Crystal record: ZrMoN (Pmn21)

ZrMoN was modelled from TiMoN (Pmn21; itself made from Ti2N by substitution) by replacing Ti by Zr.

The DFT code relaxed the cell in r2SCAN, with the DFT code's soft PAW datasets, plane waves to 500 eV, Gaussian smearing of 0.1 eV. A copy was also relaxed with the hybrid HSE06.

Computing times, on virtual CPUs of a shared Intel Xeon server
Method | k-points | One run
r2SCAN | 12×7×7 | 2.2 min on 1 CPU
r2SCAN+SOC | 12×7×7 | 2.5 min on 2 CPUs
HSE06 | 10×6×6 | 2.4 min on 4 CPUs
HISS | 10×6×6 | 2.3 min on 4 CPUs
PBEsol+DMFT (w2dynamics) | 14×8×8 | not given
One run is the wall time to compute the 6-atom cell from scratch, at fixed geometry with those k-points, plus any analysis of its bands, orbitals and charges, which differs between methods. DMFT's k-points and times are for primitive cells, which can have fewer atoms, and one run covers its bands and all the iterations of its loop.

The plasma energy is the unscreened one, from the bands' slopes on the Fermi surface, which was sampled on a fine grid of its own, and not on the k-mesh. It is not the plasmon's energy, which is shifted by transitions between bands. Among metals that have been measured, Drude fits to optical data mostly come within 10% of such values for simple and noble metals. They are up to about 40% lower for transition metals and their compounds, and lower still for strongly correlated ones. The mean over directions is a root mean square. The resistivity is only the part that phonons cause in a perfect, ordered crystal, by the Boltzmann equation with harmonic phonons and no thermal expansion. In tests, half of 74 compounds measured 1.1 to 2 times r2SCAN's value, or 1.2 to 2.1 times PBEsol's, in part from their defects. A quarter measured more, carbides often several times as much, and a few about a third less than was computed. The mean over directions is the inverse of the mean conductivity, and is near a polycrystal's value. HSE06 tends to make a metal's bands too wide and its moments too large, so a GGA is often nearer to measurement.

The crystal is orthorhombic, Pmn21 (No. 31), with a = 3.095 Å, b = 5.391 Å, c = 4.950 Å. Its sites are N 2a (0, 0.766, 0.003); Zr 2a (0, 0.406, 0.243); Mo 2a (0, 0.084, 0.755).

Formation energy (eV/atom): r2SCAN gives −0.864, HSE06 gives −0.804
Volume per atom (Å³): r2SCAN gives 13.76, HSE06 gives 13.53
Resistivity from phonons at 300 K (mean over directions), in μΩ cm: r2SCAN gives 37.8
Drude plasma energy (mean over directions), in eV: r2SCAN gives 4.25

It has no band gap in r2SCAN, and the states at the Fermi level are mainly Mo d and Zr d. It has none in HSE06 or HISS either. Dynamical mean-field theory (PBEsol+DMFT in w2dynamics; U = 3.7 eV and J = 0.53 eV on Mo d; a static U of 6 eV on N p) describes the paramagnet at 600 K. Such results depend on U and J, and some true Mott insulators stay metals. The paramagnet is a Fermi liquid. It has a mass enhancement of 1.1 and no large unscreened d moment.

At 0 K, r2SCAN finds no imaginary vibration in a supercell of 144 atoms.